Tetragonal Sr3RuCoO7 from first principles

The starting structure is Materials Project mp-1218485.

VASP relaxed the atoms and the lattice in PBE+U, with PBE PAW potentials (O, Co, Sr_sv, Ru_pv), a 520 eV cutoff, Gaussian smearing of 0.05 eV, U = 3.32 eV on Co d and 4×4×4 k-points along the computed cell's own vectors. r2SCAN was run once at that geometry, with no U, from the same starting spins. The spins are collinear and spin–orbit coupling is left out, so no moment has an orbital part. An atom's moment is the part within a sphere round it, so the atoms' moments needn't add up to the cell's. In a test, such moments on V to Ni lay typically 0.2 to 0.4 μB from measured ordered moments. In a test, a search of spin orders like the one below ended with antiparallel spins for three in four known antiferromagnets, and with parallel ones for seven in eight ferromagnets.

Computing times, on virtual CPUs of a shared Intel Xeon server
Method | k-points | Work | Runs | Total CPU time
PBE+U (VASP) | 4×4×4 | 1 cell of 24 atoms, relaxed | 33 | 43 h
r2SCAN (VASP) | 4×4×4 | 1 cell of 24 atoms, fixed geometry | 1 | 2.8 h
A total includes any relaxation, mostly from another method's geometry, and further runs for band edges, spin states, other properties or references, whose cells and meshes can differ.

A machine-learned potential finds that the relaxed structure, once disturbed, distorts and gains about 15 meV per atom or more. In a metal, r2SCAN tends to overstate moments. The PBE+U formation energy is against the pure elements, each relaxed by the same method but with no U on Co. It includes the fitted corrections of Wang et al. (2021) that the Materials Project uses: −0.687 eV for each O and −1.638 eV for each Co. In a test on known compounds, such values lay typically 0.05 eV per atom from measured enthalpies, and over 0.18 in one case of ten. It doesn't show whether the crystal is stable against other compounds.

The crystal is tetragonal (I4mm). Its 24-atom cell in JSON:
{"lattice_angstrom": [[3.8853, 3.8853, 0.0], [-3.8853, 3.8853, 0.0], [-1.9427, 1.9427, 10.7334]], "species": ["O", "O", "O", "O", "O", "O", "O", "O", "O", "O", "O", "O", "O", "O", "Co", "Co", "Sr", "Sr", "Sr", "Sr", "Sr", "Sr", "Ru", "Ru"], "fractional": [[0.5, 0.6986, 0.6027], [0.5, 0.3033, 0.3933], [0.5, 0.4885, 0.0231], [0.25, 0.8468, 0.8064], [0.75, 0.8468, 0.8064], [0.75, 0.1463, 0.2075], [0.25, 0.1463, 0.2075], [0.0, 0.1986, 0.6027], [0.0, 0.8033, 0.3933], [0.0, 0.9885, 0.0231], [0.75, 0.3468, 0.8064], [0.25, 0.3468, 0.8064], [0.25, 0.6463, 0.2075], [0.75, 0.6463, 0.2075], [0.5, 0.6124, 0.7753], [0.0, 0.1124, 0.7753], [0.5, 0.1815, 0.6369], [0.5, 0.812, 0.376], [0.5, 0.0173, 0.9653], [0.0, 0.6815, 0.6369], [0.0, 0.312, 0.376], [0.0, 0.5173, 0.9653], [0.5, 0.4002, 0.1996], [0.0, 0.9002, 0.1996]]}

Spin moments in μB, in the same order of atoms:
PBE+U: 0.23 −0.07 −0.24 0.00 0.00 0.00 0.00 −0.23 0.07 0.24 0.00 0.00 0.00 0.00 2.87 −2.87 0.00 0.01 0.00 0.00 −0.01 0.00 −1.54 1.54
r2SCAN: 0.25 −0.06 −0.24 0.00 0.00 0.00 0.00 −0.25 0.06 0.24 0.00 0.00 0.00 0.00 2.75 −2.75 0.00 0.01 0.00 0.00 −0.01 0.00 −1.81 1.81

Property | Method and value
Net spin moment of the 24-atom cell | PBE+U gives 0.00 μB, r2SCAN gives 0.00 μB
Formation energy | PBE+U gives −2.345 eV/atom
Volume | PBE+U gives 13.50 Å³ per atom

In PBE+U the state given has antiparallel spins that cancel, and no gap or one of under 0.1 eV. Its spins started with sizes of 4 μB on Co and 2 μB on Ru. The cell was doubled to hold this order. The crystal was first relaxed from a start with parallel spins, and two other patterns of signs were then tried at that geometry. The lower lay 89 meV per atom of Co or Ru below the first state, so it was relaxed in its turn and is the one given. The first had parallel spins, with a net moment of 12.06 μB for this cell. An order that wasn't tried may lie lower. The same was done from low starting moments on Co, which ended 24 meV per atom higher, with no moment on Co. The relaxation kept the symmetry of the atoms and their starting spins. Any distortions of under 0.02 Å were then averaged out.